Relaxed structures: PrFe2Si2

Films of PrFe2Si2 with (101) faces were cut to different thicknesses. Each has the bulk's composition, and bare surfaces. The in-plane lattice was held at the bulk's, and all atoms relaxed.

PrFe2Si2 (I4/mmm), spin-polarized, relaxed in PBEsol (our DFT code):
{"group": "I4/mmm", "cell": {"a": 3.958, "c": 9.421}, "sites": [["Fe", "4d", 0, 0.5, 0.25], ["Pr", "2a", 0, 0, 0], ["Si", "4e", 0, 0, 0.3644]]}

PrFe2Si2 (I4/mmm), spin-polarized, relaxed in r2SCAN (VASP) (doubtful):
{"group": "I4/mmm", "cell": {"a": 3.927, "c": 10.658}, "sites": [["Fe", "4d", 0, 0.5, 0.25], ["Pr", "2a", 0, 0, 0], ["Si", "4e", 0, 0, 0.3814]]}

The (101) surface of PrFe2Si2 (I4/mmm), 3.6 Å film, spin-polarized, relaxed in PBEsol (our DFT code):
5
Lattice="3.9583 0 0 -1.9791 5.1093 0 0 0 15.6596" pbc="T T F"
Si 1.979 0.488 6.391
Fe 0 0.434 7.242
Pr 1.979 3.576 7.83
Fe 1.979 1.609 8.417
Si 0 1.555 9.269

The (101) surface of PrFe2Si2 (I4/mmm), 3.6 Å film, spin-polarized, relaxed in r2SCAN (VASP):
5
Lattice="4.0081 0 0 -2.004 5.2193 0 0 0 15.6596" pbc="T T F"
Si 2.004 0.526 6.422
Fe 0 0.482 7.214
Pr 2.004 3.653 7.83
Fe 2.004 1.604 8.445
Si 0 1.56 9.238

The (101) surface of PrFe2Si2 (I4/mmm), 7.3 Å film, spin-polarized, relaxed in PBEsol (our DFT code):
10
Lattice="3.9583 0 0 -1.9791 5.1093 0 0 0 19.3088" pbc="T T F"
Si 1.979 0.39 6.422
Fe 0 0.9 7.25
Pr 1.979 3.381 7.641
Fe 1.979 0.671 8.729
Si 0 1.681 9.346
Si 0 3.937 9.963
Fe 1.979 4.948 10.58
Pr 1.979 2.238 11.668
Fe 0 4.719 12.059
Si 0 0.119 12.887
